Relaxed structures: In4Al2As5Sb

One point defect at a time was put into In4Al2As5Sb: In-on-Al antisite (next to 4 As); As vacancy (site 4 of 5); Sb-on-As antisite (site 4 of 5). The perfect cell has 36 atoms. Its lattice was held, and the atoms relaxed.

In4Al2As5Sb (Cm), relaxed in PBEsol (GPAW):
{"group": "Cm", "cell": {"a": 14.07, "b": 4.263, "c": 12.029, "beta": 115.29}, "sites": [["Al", "2a", 0.1655, 0, 0.1948], ["Al", "2a", 0.1675, 0, 0.7103], ["As", "2a", 0.0056, 0, 0.0025], ["As", "2a", 0.0066, 0, 0.5145], ["As", "2a", 0.1677, 0.5, 0.8212], ["As", "2a", 0.3271, 0, 0.6744], ["As", "2a", 0.3272, 0, 0.1643], ["In", "2a", 0.0038, 0.5, 0.8748], ["In", "2a", 0.3332, 0.5, 0.0384], ["In", "2a", 0.3362, 0.5, 0.5524], ["In", "2a", 0.4936, 0, 0.3795], ["Sb", "2a", 0.166, 0.5, 0.3227]]}

A neutral In-on-Al antisite (next to 4 As) in In4Al2As5Sb (Cm), 36-atom cell, relaxed in r2SCAN (VASP):
36
Lattice="7.0633 6.416 -0.0106 -7.0633 6.416 0.0106 -5.1533 0 10.9367" pbc="T T T"
In -0.736 6.416 1.349
In -0.667 2.16 1.355
In -0.667 10.672 1.355
As -3.254 2.254 1.896
As -3.254 10.578 1.896
As -3.319 6.416 1.957
Al -3.865 4.302 3.171
In 3.2 6.416 3.157
Al -3.865 8.53 3.171
As -6.29 4.273 3.567
As 0.622 6.416 3.582
As -6.29 8.559 3.567
In -0.032 4.255 4.909
In -7.009 6.416 4.915
In -0.032 8.577 4.909
As -2.628 4.268 5.31
As -2.628 8.564 5.31
As -9.581 6.416 5.424
In -3.111 2.145 6.812
In -3.09 6.416 6.79
In -3.111 10.687 6.812
Sb -5.845 2.137 7.419
Sb 1.218 4.279 7.409
Sb -5.811 6.416 7.431
Al -6.485 4.278 8.815
Al 0.575 6.416 8.807
Al -6.485 8.554 8.815
As -8.911 4.286 9.147
As -1.843 6.416 9.137
As -8.911 8.546 9.147
In -2.59 4.268 10.485
In -9.679 6.416 10.52
In -2.59 8.564 10.485
As -5.206 4.292 10.889
As 1.83 6.416 10.894
As -5.206 8.54 10.889

A neutral In-on-Al antisite (next to 4 As) in In4Al2As5Sb (Cm), 36-atom cell, relaxed in PBEsol (GPAW):
36
Lattice="7.035 6.3945 -0.007 -7.035 6.3945 0.007 -5.1272 0 10.8814" pbc="T T T"
In -0.664 2.151 1.347
In -0.73 6.395 1.341
In -0.664 10.638 1.347
As -3.238 2.236 1.881
As -3.3 6.395 1.938
As -3.238 10.553 1.881
In 3.188 6.395 3.145
Al -3.846 4.284 3.154
Al -3.846 8.505 3.154
As -6.274 4.258 3.55
As -6.274 8.531 3.55
As 0.619 6.395 3.567
In -0.03 4.241 4.887
In -6.982 6.395 4.888
In -0.03 8.548 4.887
As -2.612 4.253 5.296
As -2.612 8.536 5.296
As -9.543 6.395 5.397
In -3.097 2.137 6.78
In -3.076 6.395 6.758
In -3.097 10.652 6.78
Sb -5.815 2.129 7.372
Sb 1.22 4.265 7.365
Sb -5.782 6.395 7.384
Al -6.451 4.263 8.761
Al 0.581 6.395 8.757
Al -6.451 8.526 8.761
As -8.879 4.272 9.1
As -1.839 6.395 9.091
As -8.879 8.517 9.1
In -2.574 4.255 10.433
In -2.574 8.534 10.433
In -9.634 6.395 10.464
As -5.173 4.277 10.84
As 1.835 6.395 10.848
As -5.173 8.512 10.84

A neutral As vacancy (site 4 of 5) in In4Al2As5Sb (Cm), 36-atom cell, spin-polarized, relaxed in r2SCAN (VASP):
35
Lattice="7.0633 6.416 -0.0106 -7.0633 6.416 0.0106 -5.1533 0 10.9367" pbc="T T T"
As -0.116 4.365 0.037
As -0.116 8.467 0.037
In -0.654 2.152 1.349
In -0.654 10.68 1.349
In -0.612 6.416 1.801
As 3.758 4.255 1.938
As 3.758 8.577 1.938
As -3.318 6.416 2.012
Al 3.642 6.416 3.093
Al -3.921 4.293 3.221
Al -3.921 8.539 3.221
As 0.719 2.231 3.592
As 0.719 10.601 3.592
In 0.021 4.641 4.652
In 0.021 8.191 4.652
In -7.028 6.416 4.9
As -2.574 4.301 5.284
As -2.574 8.531 5.284
As 4.469 6.416 5.354
In -3.126 2.195 6.794
In -3.142 6.416 6.772
In -3.126 10.637 6.794
Sb 1.171 4.286 7.304
Sb 1.171 8.546 7.304
Sb -5.866 6.416 7.444
Al -6.511 4.262 8.829
Al 0.598 6.416 8.77
Al -6.511 8.57 8.829
As -1.847 6.416 9.112
As -8.941 4.262 9.162
As -8.941 8.57 9.162
In -2.656 4.309 10.498
In -9.639 6.416 10.543
In -2.656 8.523 10.498
As 1.844 6.416 10.877

A neutral As vacancy (site 4 of 5) in In4Al2As5Sb (Cm), 36-atom cell, spin-polarized, relaxed in PBEsol (GPAW):
35
Lattice="7.035 6.3945 -0.007 -7.035 6.3945 0.007 -5.1272 0 10.8814" pbc="T T T"
As -0.118 4.352 0.051
As -0.118 8.437 0.051
In -0.655 2.14 1.356
In -0.655 10.649 1.356
In -0.605 6.395 1.788
As 3.74 4.236 1.923
As 3.74 8.553 1.923
As -3.294 6.395 1.995
Al 3.556 6.395 3.093
Al -3.911 4.278 3.205
Al -3.911 8.511 3.205
As 0.698 2.245 3.599
As 0.698 10.544 3.599
In 0.045 4.683 4.615
In 0.045 8.106 4.615
In -7.008 6.395 4.872
As -2.535 4.293 5.257
As 4.449 6.395 5.346
As -2.535 8.497 5.257
In -3.129 6.395 6.733
In -3.1 2.194 6.757
In -3.1 10.595 6.757
Sb 1.179 4.271 7.245
Sb 1.179 8.518 7.245
Sb -5.84 6.395 7.4
Al 0.619 6.395 8.716
Al -6.477 4.242 8.774
Al -6.477 8.547 8.774
As -8.91 4.242 9.115
As -1.837 6.395 9.061
As -8.91 8.547 9.115
In -2.644 4.299 10.448
In -2.644 8.49 10.448
In -9.589 6.395 10.484
As 1.854 6.395 10.84

A neutral Sb-on-As antisite (site 4 of 5) in In4Al2As5Sb (Cm), 36-atom cell, relaxed in r2SCAN (VASP):
36
Lattice="7.0633 6.416 -0.0106 -7.0633 6.416 0.0106 -5.1533 0 10.9367" pbc="T T T"
In -0.775 6.416 1.28
In -0.675 2.154 1.355
In -0.675 10.678 1.355
As -3.255 2.155 1.95
As -3.334 6.416 1.955
As -3.255 10.677 1.95
Al 3.358 6.416 3.14
Al -3.856 4.272 3.173
Al -3.856 8.56 3.173
As -6.282 4.295 3.556
Sb 0.773 6.416 3.563
As -6.282 8.537 3.556
In -0.041 4.174 4.95
In -7.014 6.416 4.907
In -0.041 8.658 4.95
As -2.637 4.261 5.318
As 4.517 6.416 5.307
As -2.637 8.571 5.318
In -3.128 2.126 6.793
In -3.103 6.416 6.79
In -3.128 10.706 6.793
Sb -5.851 2.14 7.44
Sb -5.828 6.416 7.428
Sb -5.851 10.692 7.44
Al -6.495 4.276 8.814
Al 0.554 6.416 8.811
Al -6.495 8.556 8.814
As -8.924 4.279 9.146
As -1.861 6.416 9.138
As -8.924 8.553 9.146
In -2.593 4.28 10.513
In -9.687 6.416 10.514
In -2.593 8.552 10.513
As -5.218 4.278 10.877
As 1.825 6.416 10.887
As -5.218 8.554 10.877

A neutral Sb-on-As antisite (site 4 of 5) in In4Al2As5Sb (Cm), 36-atom cell, relaxed in PBEsol (GPAW):
36
Lattice="7.035 6.3945 -0.007 -7.035 6.3945 0.007 -5.1272 0 10.8814" pbc="T T T"
In -0.672 2.147 1.347
In -0.769 6.395 1.274
In -0.672 10.642 1.347
As -3.24 2.147 1.931
As -3.316 6.395 1.936
As -3.24 10.642 1.931
Al 3.342 6.395 3.126
Al -3.837 4.257 3.155
Al -3.837 8.532 3.155
As -6.265 4.28 3.539
Sb 0.766 6.395 3.548
As -6.265 8.509 3.539
In -0.039 4.162 4.927
In -6.986 6.395 4.882
In -0.039 8.627 4.927
As -2.621 4.247 5.303
As 4.502 6.395 5.296
As -2.621 8.542 5.303
In -3.113 2.119 6.762
In -3.088 6.395 6.759
In -3.113 10.67 6.762
Sb -5.821 2.132 7.393
Sb -5.797 6.395 7.381
Sb -5.821 10.657 7.393
Al -6.46 4.262 8.761
Al 0.561 6.395 8.761
Al -6.46 8.527 8.761
As -8.891 4.265 9.098
As -1.857 6.395 9.094
As -8.891 8.524 9.098
In -2.577 4.265 10.459
In -9.642 6.395 10.457
In -2.577 8.524 10.459
As -5.184 4.263 10.829
As 1.829 6.395 10.842
As -5.184 8.526 10.829
